Relaxed structures: Sc3InN

In Sc3InN, a fraction x of the Sc atoms was replaced by La. Every composition used one cell of 10 atoms with 6 of these sites, and the atoms and the lattice relaxed.

Sc3InN (Pm-3m), relaxed in TM (VASP):
{"group": "Pm-3m", "cell": {"a": 4.449}, "sites": [["In", "1a", 0, 0, 0], ["N", "1b", 0.5, 0.5, 0.5], ["Sc", "3c", 0, 0.5, 0.5]]}

LaSc2InN (P4/mmm), relaxed in r2SCAN+SOC (our DFT code):
{"group": "P4/mmm", "cell": {"a": 4.594, "c": 5.013}, "sites": [["In", "1a", 0, 0, 0], ["La", "1c", 0.5, 0.5, 0], ["N", "1d", 0.5, 0.5, 0.5], ["Sc", "2e", 0, 0.5, 0.5]]}

LaSc2InN (P4/mmm), relaxed in TM (VASP):
{"group": "P4/mmm", "cell": {"a": 4.58, "c": 4.987}, "sites": [["In", "1a", 0, 0, 0], ["La", "1c", 0.5, 0.5, 0], ["N", "1d", 0.5, 0.5, 0.5], ["Sc", "2e", 0, 0.5, 0.5]]}

LaSc2InN (P4/mmm), relaxed in HSE06 (our DFT code):
{"group": "P4/mmm", "cell": {"a": 4.583, "c": 5.013}, "sites": [["In", "1a", 0, 0, 0], ["La", "1c", 0.5, 0.5, 0], ["N", "1d", 0.5, 0.5, 0.5], ["Sc", "2e", 0, 0.5, 0.5]]}

LaSc2InN (P4/mmm), relaxed in HISS (our DFT code):
{"group": "P4/mmm", "cell": {"a": 4.577, "c": 5.016}, "sites": [["In", "1a", 0, 0, 0], ["La", "1c", 0.5, 0.5, 0], ["N", "1d", 0.5, 0.5, 0.5], ["Sc", "2e", 0, 0.5, 0.5]]}

La2ScInN (P4/mmm), relaxed in r2SCAN (our DFT code):
{"group": "P4/mmm", "cell": {"a": 5.202, "c": 4.482}, "sites": [["In", "1a", 0, 0, 0], ["La", "2e", 0, 0.5, 0.5], ["N", "1d", 0.5, 0.5, 0.5], ["Sc", "1c", 0.5, 0.5, 0]]}

La2ScInN (P4/mmm), relaxed in r2SCAN+SOC (our DFT code):
{"group": "P4/mmm", "cell": {"a": 5.197, "c": 4.487}, "sites": [["In", "1a", 0, 0, 0], ["La", "2e", 0, 0.5, 0.5], ["N", "1d", 0.5, 0.5, 0.5], ["Sc", "1c", 0.5, 0.5, 0]]}

La2ScInN (P4/mmm), relaxed in TM (VASP):
{"group": "P4/mmm", "cell": {"a": 5.157, "c": 4.476}, "sites": [["In", "1a", 0, 0, 0], ["La", "2e", 0, 0.5, 0.5], ["N", "1d", 0.5, 0.5, 0.5], ["Sc", "1c", 0.5, 0.5, 0]]}

La2ScInN (P4/mmm), relaxed in HSE06 (our DFT code):
{"group": "P4/mmm", "cell": {"a": 5.225, "c": 4.43}, "sites": [["In", "1a", 0, 0, 0], ["La", "2e", 0, 0.5, 0.5], ["N", "1d", 0.5, 0.5, 0.5], ["Sc", "1c", 0.5, 0.5, 0]]}

La2ScInN (P4/mmm), relaxed in HISS (our DFT code):
{"group": "P4/mmm", "cell": {"a": 5.33, "c": 4.302}, "sites": [["In", "1a", 0, 0, 0], ["La", "2e", 0, 0.5, 0.5], ["N", "1d", 0.5, 0.5, 0.5], ["Sc", "1c", 0.5, 0.5, 0]]}

La5ScIn2N2 (I4/mmm), relaxed in PBEsol (our DFT code):
{"group": "I4/mmm", "cell": {"a": 7.157, "c": 9.565}, "sites": [["In", "4c", 0, 0.5, 0], ["La", "2a", 0, 0, 0], ["La", "8f", 0.25, 0.25, 0.25], ["N", "4e", 0, 0, 0.2753], ["Sc", "2b", 0, 0, 0.5]]}

La5ScIn2N2 (I4/mmm), relaxed in r2SCAN+SOC (our DFT code):
{"group": "I4/mmm", "cell": {"a": 7.257, "c": 9.699}, "sites": [["In", "4c", 0, 0.5, 0], ["La", "2a", 0, 0, 0], ["La", "8f", 0.25, 0.25, 0.25], ["N", "4e", 0, 0, 0.2758], ["Sc", "2b", 0, 0, 0.5]]}

La5ScIn2N2 (I4/mmm), relaxed in TM (VASP):
{"group": "I4/mmm", "cell": {"a": 7.206, "c": 9.641}, "sites": [["In", "4c", 0, 0.5, 0], ["La", "2a", 0, 0, 0], ["La", "8f", 0.25, 0.25, 0.25], ["N", "4e", 0, 0, 0.2741], ["Sc", "2b", 0, 0, 0.5]]}

La5ScIn2N2 (I4/mmm), relaxed in HSE06 (our DFT code):
{"group": "I4/mmm", "cell": {"a": 7.257, "c": 9.664}, "sites": [["In", "4c", 0, 0.5, 0], ["La", "2a", 0, 0, 0], ["La", "8f", 0.25, 0.25, 0.25], ["N", "4e", 0, 0, 0.2763], ["Sc", "2b", 0, 0, 0.5]]}

La5ScIn2N2 (I4/mmm), relaxed in HISS (our DFT code):
{"group": "I4/mmm", "cell": {"a": 7.265, "c": 9.659}, "sites": [["In", "4c", 0, 0.5, 0], ["La", "2a", 0, 0, 0], ["La", "8f", 0.25, 0.25, 0.25], ["N", "4e", 0, 0, 0.277], ["Sc", "2b", 0, 0, 0.5]]}

La3InN (Pm-3m), relaxed in r2SCAN+SOC (our DFT code):
{"group": "Pm-3m", "cell": {"a": 5.14}, "sites": [["In", "1a", 0, 0, 0], ["La", "3c", 0, 0.5, 0.5], ["N", "1b", 0.5, 0.5, 0.5]]}

La3InN (Pm-3m), relaxed in TM (VASP):
{"group": "Pm-3m", "cell": {"a": 5.101}, "sites": [["In", "1a", 0, 0, 0], ["La", "3c", 0, 0.5, 0.5], ["N", "1b", 0.5, 0.5, 0.5]]}

La3InN (Pm-3m), relaxed in HSE06 (our DFT code):
{"group": "Pm-3m", "cell": {"a": 5.135}, "sites": [["In", "1a", 0, 0, 0], ["La", "3c", 0, 0.5, 0.5], ["N", "1b", 0.5, 0.5, 0.5]]}

La3InN (Pm-3m), relaxed in HISS (our DFT code):
{"group": "Pm-3m", "cell": {"a": 5.138}, "sites": [["In", "1a", 0, 0, 0], ["La", "3c", 0, 0.5, 0.5], ["N", "1b", 0.5, 0.5, 0.5]]}
